Relaxed structures: Sc3FeC4

In Sc3FeC4, every Fe atom was replaced by Co or Rh. Each began in the structure of Sc3FeC4, and the atoms and the lattice relaxed within its symmetry.

Sc3FeC4 (Immm), spin-polarized, relaxed in PBEsol (GPAW):
{"group": "Immm", "cell": {"a": 3.357, "b": 4.311, "c": 11.964}, "sites": [["C", "8l", 0, 0.1676, 0.3765], ["Fe", "2b", 0, 0.5, 0.5], ["Sc", "2d", 0, 0.5, 0], ["Sc", "4i", 0, 0, 0.1891]]}

Sc3CoC4 (Immm), relaxed in PBEsol (GPAW):
{"group": "Immm", "cell": {"a": 3.4, "b": 4.293, "c": 11.835}, "sites": [["C", "8l", 0, 0.1689, 0.3771], ["Co", "2b", 0, 0.5, 0.5], ["Sc", "2d", 0, 0.5, 0], ["Sc", "4i", 0, 0, 0.1884]]}

Sc3RhC4 (Immm), relaxed in PBEsol (GPAW):
{"group": "Immm", "cell": {"a": 3.356, "b": 4.456, "c": 12.129}, "sites": [["C", "8l", 0, 0.1616, 0.3718], ["Rh", "2b", 0, 0.5, 0.5], ["Sc", "2d", 0, 0.5, 0], ["Sc", "4i", 0, 0, 0.1895]]}
